Relaxed structures: Ag12CuIn3

One point defect at a time was put into Ag12CuIn3: In vacancy (site 1 of 2); In interstitial; O interstitial. The perfect cell has 32 atoms. Its lattice was held, and the atoms relaxed.

Ag12CuIn3 (P4/mmm), relaxed in r2SCAN:
{"group": "P4/mmm", "cell": {"a": 4.218, "c": 15.947}, "sites": [["Ag", "1c", 0.5, 0.5, 0], ["Ag", "1d", 0.5, 0.5, 0.5], ["Ag", "2h", 0.5, 0.5, 0.2427], ["Ag", "4i", 0, 0.5, 0.1139], ["Ag", "4i", 0, 0.5, 0.3709], ["Cu", "1a", 0, 0, 0], ["In", "1b", 0, 0, 0.5], ["In", "2g", 0, 0, 0.2412]]}

Ag12CuIn3 (P4/mmm), relaxed in PBEsol:
{"group": "P4/mmm", "cell": {"a": 4.153, "c": 15.903}, "sites": [["Ag", "1c", 0.5, 0.5, 0], ["Ag", "1d", 0.5, 0.5, 0.5], ["Ag", "2h", 0.5, 0.5, 0.2428], ["Ag", "4i", 0, 0.5, 0.1144], ["Ag", "4i", 0, 0.5, 0.371], ["Cu", "1a", 0, 0, 0], ["In", "1b", 0, 0, 0.5], ["In", "2g", 0, 0, 0.2417]]}

A neutral In vacancy (site 1 of 2) in Ag12CuIn3 (P4/mmm), 32-atom cell, relaxed in r2SCAN:
{"group": "I4/mmm", "cell": {"a": 5.965, "c": 31.895}, "sites": [["Ag", "4c", 0, 0.5, 0], ["Ag", "4d", 0, 0.5, 0.25], ["Ag", "8g", 0, 0.5, 0.1268], ["Ag", "16m", 0.2458, 0.2458, 0.0621], ["Ag", "16m", 0.2487, 0.2487, 0.1922], ["Cu", "4e", 0, 0, 0.2506], ["In", "2b", 0, 0, 0.5], ["In", "4e", 0, 0, 0.1268], ["In", "4e", 0, 0, 0.3718]]}

A neutral In vacancy (site 1 of 2) in Ag12CuIn3 (P4/mmm), 32-atom cell, relaxed in PBEsol:
{"group": "I4/mmm", "cell": {"a": 5.874, "c": 31.807}, "sites": [["Ag", "4c", 0, 0.5, 0], ["Ag", "4d", 0, 0.5, 0.25], ["Ag", "8g", 0, 0.5, 0.1267], ["Ag", "16m", 0.2459, 0.2459, 0.062], ["Ag", "16m", 0.2492, 0.2492, 0.1919], ["Cu", "4e", 0, 0, 0.2504], ["In", "2b", 0, 0, 0.5], ["In", "4e", 0, 0, 0.1268], ["In", "4e", 0, 0, 0.3723]]}

A neutral In interstitial in Ag12CuIn3 (P4/mmm), 32-atom cell, relaxed in r2SCAN:
33
Lattice="-4.2176 4.2176 0 -4.2176 -4.2176 0 4.2176 0 15.9474" pbc="T T T"
Cu -4.15 0.149 0.167
Cu -4.15 4.039 0.167
Ag -5.906 2.094 0.316
Ag -4.21 -2.123 1.745
Ag -6.295 -0.088 1.877
Ag -2.077 0.059 1.877
Ag -4.044 2.094 2.14
Ag -2.18 -2.123 3.746
In -4.247 -0.096 3.822
In -0.029 0.067 3.822
Ag -2.05 2.094 3.996
Ag -4.377 2.094 5.68
Ag -2.203 -0.092 5.797
Ag -6.42 0.063 5.797
Ag -4.238 -2.123 5.909
Ag -2.359 2.094 7.554
In -0.155 -0.104 7.758
In -4.373 0.075 7.758
Ag -2.22 -2.123 7.906
Ag -0.441 2.094 9.441
Ag 1.916 -0.231 9.743
Ag -2.302 0.202 9.743
Ag -0.087 -2.123 9.908
In -2.605 -2.123 10.955
In -4.315 0.017 12.045
In -0.097 -0.046 12.045
Ag -2.201 2.094 12.019
Ag -1.515 -2.123 13.2
Ag 0.01 2.094 13.975
Ag 2.144 -0.234 14.308
Ag -2.074 0.204 14.308
Ag 0.316 -2.123 14.911
Ag 1.96 2.094 15.945

A neutral In interstitial in Ag12CuIn3 (P4/mmm), 32-atom cell, relaxed in PBEsol:
33
Lattice="-4.1533 4.1533 0 -4.1533 -4.1533 0 4.1533 0 15.9033" pbc="T T T"
Ag -2.225 2.062 0.002
Cu -4.099 0.142 0.163
Cu -4.099 3.983 0.163
Ag -5.856 2.062 0.32
Ag -4.149 -2.091 1.733
Ag -6.203 -0.09 1.884
Ag -2.05 0.061 1.884
Ag -4 2.062 2.123
Ag -2.148 -2.091 3.737
In -4.182 -0.093 3.814
In -0.029 0.065 3.814
Ag -2.026 2.062 3.977
Ag -4.307 2.062 5.666
Ag -2.167 -0.088 5.779
Ag -6.32 0.059 5.779
Ag -4.175 -2.091 5.889
Ag -2.318 2.062 7.532
In -0.148 -0.106 7.735
In -4.302 0.077 7.735
Ag -2.182 -2.091 7.885
Ag -0.426 2.062 9.399
Ag 1.892 -0.224 9.709
Ag -2.261 0.196 9.709
Ag -0.082 -2.091 9.895
In -2.572 -2.091 10.913
Ag -2.086 2.062 11.948
In -0.043 -0.081 12.061
In -4.197 0.052 12.061
Ag -1.552 -2.091 13.155
Ag -0.008 2.062 13.962
Ag 2.103 -0.238 14.264
Ag -2.051 0.209 14.264
Ag 0.281 -2.091 14.834

A neutral O interstitial in Ag12CuIn3 (P4/mmm), 32-atom cell, relaxed in r2SCAN:
{"group": "Fmmm", "cell": {"a": 8.435, "b": 8.435, "c": 31.895}, "sites": [["Ag", "8c", 0, 0.25, 0.25], ["Ag", "8h", 0, 0.2251, 0.5], ["Ag", "8i", 0, 0, 0.0736], ["Ag", "8i", 0, 0, 0.1942], ["Ag", "8i", 0, 0, 0.3056], ["Ag", "8i", 0, 0, 0.4315], ["Ag", "16j", 0.25, 0.25, 0.0654], ["Ag", "16j", 0.25, 0.25, 0.1942], ["Ag", "16m", 0, 0.2465, 0.3688], ["Cu", "8d", 0.25, 0, 0.25], ["In", "8g", 0.2417, 0, 0.5], ["In", "16n", 0.2485, 0, 0.3682], ["O", "4a", 0, 0, 0]]}

A neutral O interstitial in Ag12CuIn3 (P4/mmm), 32-atom cell, relaxed in PBEsol:
{"group": "Fmmm", "cell": {"a": 8.307, "b": 8.307, "c": 31.807}, "sites": [["Ag", "8c", 0, 0.25, 0.25], ["Ag", "8h", 0, 0.2268, 0.5], ["Ag", "8i", 0, 0, 0.073], ["Ag", "8i", 0, 0, 0.1938], ["Ag", "8i", 0, 0, 0.306], ["Ag", "8i", 0, 0, 0.4317], ["Ag", "16j", 0.25, 0.25, 0.0653], ["Ag", "16j", 0.25, 0.25, 0.1939], ["Ag", "16m", 0, 0.2468, 0.369], ["Cu", "8d", 0.25, 0, 0.25], ["In", "8g", 0.239, 0, 0.5], ["In", "16n", 0.2487, 0, 0.3685], ["O", "4a", 0, 0, 0]]}
